Relaxed structures: Pd4GaAl3

One point defect at a time was put into Pd4GaAl3: Al-on-Ga antisite; Pd-on-Ga antisite; N interstitial. The perfect cell has 32 atoms. Its lattice was held, and the atoms relaxed.

A neutral Al-on-Ga antisite in Pd4GaAl3 (R3), 32-atom cell, relaxed in r2SCAN:
{"group": "R3", "cell": {"a": 13.781, "c": 8.437}, "sites": [["Al", "3a", 0, 0, 0.3033], ["Al", "9b", 0.0524, 0.8539, 0.0974], ["Al", "9b", 0.0524, 0.3537, 0.0969], ["Al", "9b", 0.1346, 0.114, 0.7628], ["Al", "9b", 0.1462, 0.6986, 0.0964], ["Ga", "9b", 0.1666, 0.3335, 0.6376], ["Pd", "3a", 0, 0, 0.0006], ["Pd", "9b", 0.0141, 0.1315, 0.5296], ["Pd", "9b", 0.0143, 0.6322, 0.5308], ["Pd", "9b", 0.0349, 0.2155, 0.8642], ["Pd", "9b", 0.1667, 0.3337, 0.3338], ["Pd", "9b", 0.1816, 0.4663, 0.8649]]}

A neutral Al-on-Ga antisite in Pd4GaAl3 (R3), 32-atom cell, relaxed in PBEsol:
{"group": "R3", "cell": {"a": 13.738, "c": 8.406}, "sites": [["Al", "3a", 0, 0, 0.3036], ["Al", "9b", 0.0522, 0.854, 0.097], ["Al", "9b", 0.0522, 0.3539, 0.0968], ["Al", "9b", 0.135, 0.1143, 0.7629], ["Al", "9b", 0.146, 0.6983, 0.0966], ["Ga", "9b", 0.1666, 0.3335, 0.6377], ["Pd", "3a", 0, 0, 0.0009], ["Pd", "9b", 0.0139, 0.1314, 0.5296], ["Pd", "9b", 0.0141, 0.6321, 0.5307], ["Pd", "9b", 0.035, 0.2154, 0.8641], ["Pd", "9b", 0.1666, 0.3335, 0.334], ["Pd", "9b", 0.1814, 0.4662, 0.8647]]}

A neutral Pd-on-Ga antisite in Pd4GaAl3 (R3), 32-atom cell, relaxed in r2SCAN:
{"group": "R3", "cell": {"a": 13.781, "c": 8.437}, "sites": [["Al", "9b", 0.0503, 0.8588, 0.1027], ["Al", "9b", 0.053, 0.3544, 0.0963], ["Al", "9b", 0.1378, 0.1168, 0.7617], ["Al", "9b", 0.1529, 0.6983, 0.0935], ["Ga", "9b", 0.1646, 0.8305, 0.6365], ["Pd", "3a", 0, 0, 0.2997], ["Pd", "3a", 0, 0, 0.9804], ["Pd", "9b", 0.001, 0.5002, 0.9987], ["Pd", "9b", 0.0123, 0.633, 0.5324], ["Pd", "9b", 0.0174, 0.1385, 0.5407], ["Pd", "9b", 0.035, 0.2158, 0.8662], ["Pd", "9b", 0.1764, 0.4595, 0.8601]]}

A neutral Pd-on-Ga antisite in Pd4GaAl3 (R3), 32-atom cell, relaxed in PBEsol:
{"group": "R3", "cell": {"a": 13.738, "c": 8.406}, "sites": [["Al", "9b", 0.0502, 0.8593, 0.1029], ["Al", "9b", 0.0527, 0.3546, 0.0963], ["Al", "9b", 0.1379, 0.1168, 0.7617], ["Al", "9b", 0.153, 0.698, 0.0932], ["Ga", "9b", 0.1645, 0.8306, 0.6367], ["Pd", "3a", 0, 0, 0.2998], ["Pd", "3a", 0, 0, 0.9806], ["Pd", "9b", 0.0008, 0.5002, 0.9988], ["Pd", "9b", 0.012, 0.633, 0.5323], ["Pd", "9b", 0.0172, 0.1382, 0.5404], ["Pd", "9b", 0.0351, 0.2156, 0.8661], ["Pd", "9b", 0.1763, 0.4593, 0.8603]]}

A neutral N interstitial in Pd4GaAl3 (R3), 32-atom cell, relaxed in r2SCAN:
33
Lattice="0 0 8.4371 -6.8906 3.9783 -2.8124 0 -7.9566 -2.8124" pbc="T T T"
Al -5.207 -3.693 -3.648
Pd -3.509 -1.976 -2.813
Pd -1.812 -4.252 -1.65
Pd -6.18 -2.355 -1.683
Pd -5.174 1.846 -1.684
Al -1.071 -6.548 -0.835
Al -4.157 -3.581 -0.761
Al -4.519 -0.596 -0.818
Al -1.786 -1.628 -0.634
Pd -3.45 -5.922 -0.009
Pd -6.887 0.009 -0.007
Ga -0.004 -3.941 0.248
Ga -3.494 1.985 0.234
Pd -2.425 -3.347 1.131
Pd -5.88 2.626 1.118
Pd -5.182 -2.123 1.161
Pd -2.771 -0.352 1.181
Al -0.618 -1.541 1.935
Al -1.736 -5.687 1.972
Al -4.507 -4.552 1.995
Al -5.181 0.286 1.984
Pd -6.881 -3.909 2.799
Ga -0.019 -7.886 3.039
Ga -3.478 -1.957 3.052
Pd -2.77 -4.382 3.931
Pd -1.728 -0.101 3.903
Pd -5.884 -1.343 3.956
Pd -6.062 1.624 3.957
Al -1.135 -2.55 4.451
Al -0.654 -5.544 4.807
Al -4.073 0.426 4.805
N -1.294 -2.289 6.214
Pd -2.447 0.652 6.765

A neutral N interstitial in Pd4GaAl3 (R3), 32-atom cell, relaxed in PBEsol:
33
Lattice="0 0 8.4058 -6.869 3.9658 -2.8019 0 -7.9317 -2.8019" pbc="T T T"
Al -5.181 -3.68 -3.631
Pd -3.482 -1.972 -2.8
Pd -6.158 -2.349 -1.676
Pd -5.157 1.843 -1.68
Pd -1.809 -4.23 -1.642
Al -1.069 -6.527 -0.829
Al -4.142 -3.569 -0.761
Al -4.507 -0.592 -0.816
Al -1.78 -1.613 -0.625
Pd -3.441 -5.904 -0.011
Pd -6.864 0.009 -0.016
Ga -0.006 -3.924 0.241
Ga -3.481 1.98 0.231
Pd -2.419 -3.337 1.13
Pd -5.86 2.618 1.111
Pd -5.17 -2.114 1.155
Pd -2.766 -0.349 1.185
Al -0.615 -1.536 1.927
Al -1.727 -5.669 1.963
Al -4.495 -4.535 1.987
Al -5.172 0.287 1.977
Pd -6.856 -3.893 2.789
Ga -0.023 -7.875 3.027
Ga -3.472 -1.952 3.041
Pd -2.761 -4.371 3.916
Pd -5.868 -1.341 3.943
Pd -1.724 -0.103 3.891
Pd -6.048 1.621 3.941
Al -1.134 -2.541 4.427
Al -0.655 -5.525 4.79
Al -4.062 0.417 4.788
N -1.277 -2.296 6.198
Pd -2.441 0.646 6.74
